Relaxed structures: CaZnHf2N4

In CaZnHf2N4, one Ca atom in 4 was replaced by Sc or Lu. All runs used one cell of 32 atoms, in which the atoms and the lattice relaxed.

CaZnHf2N4 (Cmcm), relaxed in r2SCAN:
{"group": "Cmcm", "cell": {"a": 3.262, "b": 10.863, "c": 11.287}, "sites": [["Ca", "4c", 0, 0.1016, 0.75], ["Hf", "8f", 0, 0.3669, 0.5507], ["N", "4a", 0, 0, 0], ["N", "4c", 0, 0.4402, 0.75], ["N", "8f", 0, 0.2608, 0.1049], ["Zn", "4c", 0, 0.1625, 0.25]]}

CaZnHf2N4 (Cmcm), relaxed in PBEsol:
{"group": "Cmcm", "cell": {"a": 3.244, "b": 10.806, "c": 11.218}, "sites": [["Ca", "4c", 0, 0.1027, 0.75], ["Hf", "8f", 0, 0.3671, 0.5509], ["N", "4a", 0, 0, 0], ["N", "4c", 0, 0.4422, 0.75], ["N", "8f", 0, 0.2614, 0.1056], ["Zn", "4c", 0, 0.1612, 0.25]]}

CaZnHf2N4 (Cmcm), relaxed in r2SCAN+D3(BJ):
{"group": "Cmcm", "cell": {"a": 3.251, "b": 10.82, "c": 11.238}, "sites": [["Ca", "4c", 0, 0.1025, 0.75], ["Hf", "8f", 0, 0.3671, 0.5509], ["N", "4a", 0, 0, 0], ["N", "4c", 0, 0.441, 0.75], ["N", "8f", 0, 0.2612, 0.1054], ["Zn", "4c", 0, 0.1619, 0.25]]}

Sc substituting for Ca in CaZnHf2N4 (Cmcm), 1 in 4, relaxed in r2SCAN:
32
Lattice="-1.6149 5.3962 -0.0441 6.481 0.0064 0.0025 -3.2448 0.0872 -11.3711" pbc="T T T"
Hf -3.258 4.116 -10.895
Hf 0.013 4.117 -10.902
N 1.599 2.738 -10.279
N -1.6 2.759 -10.246
Ca -0.016 1.231 -8.692
Zn 1.675 3.622 -8.581
Zn -1.67 3.741 -8.573
N -3.299 4.917 -8.535
N 0.056 4.851 -8.461
Sc 3.232 0.909 -7.859
N -1.664 2.517 -6.986
N 1.683 2.466 -6.979
Hf -0.034 3.946 -6.319
Hf 3.262 3.927 -6.246
N 3.241 0.059 -5.855
N -1.615 5.354 -5.674
Hf -1.583 1.395 -5.072
Hf 1.592 1.409 -5.094
N 0.007 2.846 -4.545
N 3.228 2.88 -4.5
N 1.631 0.67 -2.93
N 4.856 0.698 -2.939
Zn 0.016 1.803 -2.865
Zn 3.23 1.81 -2.867
Ca -1.616 4.32 -2.929
Ca 1.629 4.312 -2.798
N 0.01 2.907 -1.274
N 3.232 2.915 -1.269
Hf 1.615 1.493 -0.57
Hf 4.871 1.486 -0.6
N 0 0.048 -0.097
N 3.239 0.086 -0.001

Sc substituting for Ca in CaZnHf2N4 (Cmcm), 1 in 4, relaxed in PBEsol:
32
Lattice="-1.6069 5.3665 -0.0415 6.4449 0.0052 0.0019 -3.2257 0.0828 -11.2994" pbc="T T T"
Hf -3.238 4.081 -10.821
Hf 0.013 4.087 -10.824
N -1.592 2.722 -10.171
N 1.593 2.701 -10.203
Ca -0.014 1.228 -8.647
Zn 1.665 3.612 -8.527
Zn -1.659 3.726 -8.517
N -3.278 4.902 -8.473
N 0.054 4.838 -8.412
Sc 3.216 0.917 -7.819
N -1.653 2.497 -6.944
N 1.669 2.451 -6.937
Hf -0.03 3.925 -6.281
Hf 3.242 3.915 -6.214
N 3.222 0.062 -5.82
N -1.606 5.327 -5.638
Hf 1.585 1.402 -5.063
Hf -1.578 1.393 -5.042
N 0.006 2.839 -4.507
N 3.21 2.87 -4.466
N 1.621 0.648 -2.902
N 4.829 0.676 -2.914
Ca -1.609 4.288 -2.906
Zn 0.016 1.783 -2.848
Zn 3.212 1.791 -2.849
Ca 1.619 4.28 -2.774
N 0.009 2.894 -1.27
N 3.214 2.901 -1.264
Hf 1.606 1.474 -0.574
Hf 4.842 1.469 -0.604
N 0 0.04 -0.095
N 3.221 0.078 -0.001

Sc substituting for Ca in CaZnHf2N4 (Cmcm), 1 in 4, relaxed in r2SCAN+D3(BJ):
32
Lattice="-1.6102 5.3753 -0.0421 6.459 0.0054 0.002 -3.233 0.084 -11.3118" pbc="T T T"
Hf -3.246 4.089 -10.83
Hf 0.013 4.093 -10.833
N -1.597 2.732 -10.183
N 1.596 2.71 -10.215
Ca -0.014 1.231 -8.648
Zn 1.668 3.613 -8.533
Zn -1.663 3.73 -8.524
N -3.287 4.902 -8.491
N 0.055 4.837 -8.429
Sc 3.223 0.922 -7.838
N -1.658 2.503 -6.952
N 1.675 2.455 -6.945
Hf -0.031 3.936 -6.283
Hf 3.25 3.922 -6.215
N 3.229 0.062 -5.826
N -1.61 5.339 -5.648
Hf -1.581 1.393 -5.05
Hf 1.588 1.404 -5.07
N 0.008 2.845 -4.513
N 3.216 2.876 -4.471
N 1.625 0.659 -2.906
N 4.839 0.686 -2.918
Zn 0.015 1.79 -2.852
Zn 3.219 1.797 -2.853
Ca -1.612 4.295 -2.904
Ca 1.622 4.285 -2.791
N 0.009 2.893 -1.267
N 3.221 2.9 -1.261
Hf 1.609 1.479 -0.573
Hf 4.853 1.472 -0.602
N 0 0.04 -0.095
N 3.228 0.078 0.001

Lu substituting for Ca in CaZnHf2N4 (Cmcm), 1 in 4, relaxed in r2SCAN:
32
Lattice="-1.6232 5.4088 0 6.4931 0.0001 0 -3.2466 0 -11.2271" pbc="T T T"
N 3.241 0 -11.183
Hf -3.247 3.96 -10.691
Hf -0.002 3.975 -10.678
N -1.659 2.536 -9.974
N 1.66 2.512 -9.989
Lu 3.256 1.108 -8.42
Ca -0.002 1.191 -8.42
Zn 1.634 3.664 -8.42
Zn -1.636 3.751 -8.42
N 0.039 4.836 -8.42
N -3.287 4.868 -8.42
N -1.659 2.536 -6.867
N 1.66 2.512 -6.851
Hf -0.002 3.975 -6.163
Hf 3.246 3.96 -6.15
N 3.241 0 -5.658
N -1.618 5.385 -5.6
Hf -1.623 1.403 -5.055
Hf 1.623 1.409 -5.054
N -0.001 2.839 -4.441
N 3.246 2.846 -4.418
Ca -1.623 4.288 -2.863
N 1.623 0.645 -2.793
N 4.87 0.645 -2.821
Zn 0 1.762 -2.811
Zn 3.247 1.762 -2.803
Ca 1.624 4.288 -2.75
N 0 2.846 -1.195
N 3.245 2.839 -1.173
Hf 1.624 1.403 -0.558
Hf 4.87 1.409 -0.56
N 1.629 5.385 -0.014

Lu substituting for Ca in CaZnHf2N4 (Cmcm), 1 in 4, relaxed in PBEsol:
32
Lattice="-1.6143 5.3822 0 6.457 0 0 -3.2285 0 -11.1592" pbc="T T T"
N 3.223 0 -11.115
Hf -3.229 3.944 -10.622
Hf -0.002 3.955 -10.608
N -1.649 2.518 -9.907
N 1.651 2.495 -9.922
Lu 3.237 1.123 -8.369
Ca -0.002 1.192 -8.369
Zn -1.626 3.742 -8.369
Zn 1.625 3.662 -8.369
N 0.036 4.829 -8.369
N -3.266 4.861 -8.369
N -1.649 2.518 -6.832
N 1.651 2.495 -6.817
Hf 3.228 3.944 -6.117
Hf -0.002 3.955 -6.13
N 3.223 0 -5.624
N -1.609 5.359 -5.568
Hf -1.614 1.395 -5.023
Hf 1.614 1.4 -5.022
N -0.001 2.83 -4.407
N 3.228 2.836 -4.386
N 1.614 0.622 -2.776
N 4.843 0.622 -2.803
Zn 0 1.742 -2.794
Zn 3.229 1.742 -2.786
Ca -1.614 4.257 -2.843
Ca 1.614 4.257 -2.736
N 0 2.836 -1.194
N 3.227 2.83 -1.173
Hf 1.614 1.395 -0.557
Hf 4.843 1.4 -0.558
N 1.619 5.359 -0.012

Lu substituting for Ca in CaZnHf2N4 (Cmcm), 1 in 4, relaxed in r2SCAN+D3(BJ):
32
Lattice="-1.6178 5.3885 0 6.4718 0.0001 0 -3.2359 -0.0001 -11.1787" pbc="T T T"
N 3.231 0 -11.136
Hf -3.236 3.948 -10.642
Hf -0.002 3.96 -10.629
N -1.654 2.523 -9.927
N 1.655 2.499 -9.942
Lu 3.245 1.116 -8.384
Ca -0.002 1.19 -8.384
Zn -1.63 3.741 -8.384
Zn 1.628 3.657 -8.384
N 0.038 4.823 -8.384
N -3.275 4.855 -8.384
N -1.654 2.523 -6.841
N 1.655 2.499 -6.826
Hf 3.235 3.948 -6.126
Hf -0.002 3.96 -6.139
N 3.231 0 -5.632
N -1.613 5.366 -5.578
Hf -1.617 1.397 -5.032
Hf 1.618 1.402 -5.03
N -0.001 2.833 -4.417
N 3.236 2.84 -4.395
N 1.618 0.636 -2.782
N 4.854 0.636 -2.807
Zn 0 1.75 -2.799
Zn 3.236 1.75 -2.79
Ca -1.618 4.264 -2.843
Ca 1.618 4.264 -2.746
N 0 2.839 -1.195
N 3.235 2.833 -1.172
Hf 1.619 1.397 -0.558
Hf 4.854 1.402 -0.56
N 1.623 5.366 -0.011
